Relaxed structures: FeP

Biaxial strain was applied to FeP in the (001) plane. Positive strain is tensile. The atoms and the rest of the lattice relaxed, so that the only stress is the imposed one.

FeP (Pnma), spin-polarized, relaxed in PBE (VASP):
{"group": "Pnma", "cell": {"a": 5.159, "b": 3.049, "c": 5.771}, "sites": [["Fe", "4c", 0.0004, 0.25, 0.2979], ["P", "4c", 0.191, 0.25, 0.9329]]}

FeP (Pnma), -0.5% biaxial strain in the (001) plane, spin-polarized, relaxed in PBE (VASP):
{"group": "Pnma", "cell": {"a": 5.133, "b": 3.034, "c": 5.79}, "sites": [["Fe", "4c", 0.0005, 0.25, 0.7979], ["P", "4c", 0.1909, 0.25, 0.4334]]}

FeP (Pnma), -1% biaxial strain in the (001) plane, spin-polarized, relaxed in PBE (VASP):
{"group": "Pnma", "cell": {"a": 5.107, "b": 3.018, "c": 5.809}, "sites": [["Fe", "4c", 0.0005, 0.25, 0.7978], ["P", "4c", 0.1908, 0.25, 0.4338]]}

FeP (Pnma), -1.5% biaxial strain in the (001) plane, spin-polarized, relaxed in PBE (VASP):
{"group": "Pnma", "cell": {"a": 5.082, "b": 3.003, "c": 5.828}, "sites": [["Fe", "4c", 0.0005, 0.25, 0.2977], ["P", "4c", 0.1907, 0.25, 0.9343]]}

FeP (Pnma), -1.5% biaxial strain in the (001) plane, other dimensions held, spin-polarized, relaxed in PBE (VASP):
{"group": "Pnma", "cell": {"a": 5.082, "b": 3.003, "c": 5.771}, "sites": [["Fe", "4c", 0.0013, 0.25, 0.2982], ["P", "4c", 0.19, 0.25, 0.934]]}
